Sr5CaMg4 (P4/mmm)

The starting structure is a calculated one from the Alexandria database (agm003649180).

Method
VASP relaxed the cell in r2SCAN, with PBE PAW potentials (Mg, Ca_sv, Sr_sv), a 520 eV cutoff, Gaussian smearing of 0.1 eV. A copy was also relaxed with PBEsol (VASP) and the machine-learned potential PET-OMat-S.

Computing times, on virtual CPUs of a shared Intel Xeon server
Method | k-points | One run
r2SCAN (VASP) | 8×8×2 | not given
r2SCAN (GPAW) | 8×8×2 | 9.1 min on 8 CPUs
PBEsol (VASP) | 8×8×2 | not given
OFR2 (VASP) | 8×8×2 | not given
PET-OMat-S | n/a | under 1 s on 1 CPU
One run is the wall time to compute the 10-atom cell from scratch, at fixed geometry with those k-points, plus any analysis of its bands, orbitals and charges, which differs between methods.

The density of states is a broadened average over interpolated bands, and can be 20% or more from the value at the Fermi level itself.

Structure
The crystal is tetragonal (P4/mmm). Its primitive cell in extended XYZ format, in Å:
10
Lattice="4.1835 0 0 0 4.1835 0 0 0 22.5293" pbc="T T T"
Mg 2.092 2.092 2.089
Mg 2.092 2.092 20.441
Mg 2.092 2.092 6.328
Mg 2.092 2.092 16.202
Ca 2.092 2.092 11.265
Sr 0 0 0
Sr 0 0 4.2
Sr 0 0 18.329
Sr 0 0 8.397
Sr 0 0 14.132

Stability
At 0 K, PET-OMat-S finds no imaginary vibration in a supercell of 40 atoms.

Properties
Method | Formation energy (eV/atom) | Volume per atom (Å³) | Bulk modulus (GPa) | Density of states at E_F (states/eV per atom)
r2SCAN | −0.034 | 39.43 | n/a | 0.96
PBEsol | −0.042 | 37.43 | n/a | 0.98
PET-OMat-S | −0.031 | 38.92 | 16 | n/a

It has no band gap in r2SCAN, and the states at the Fermi level are mainly Sr d and Mg p.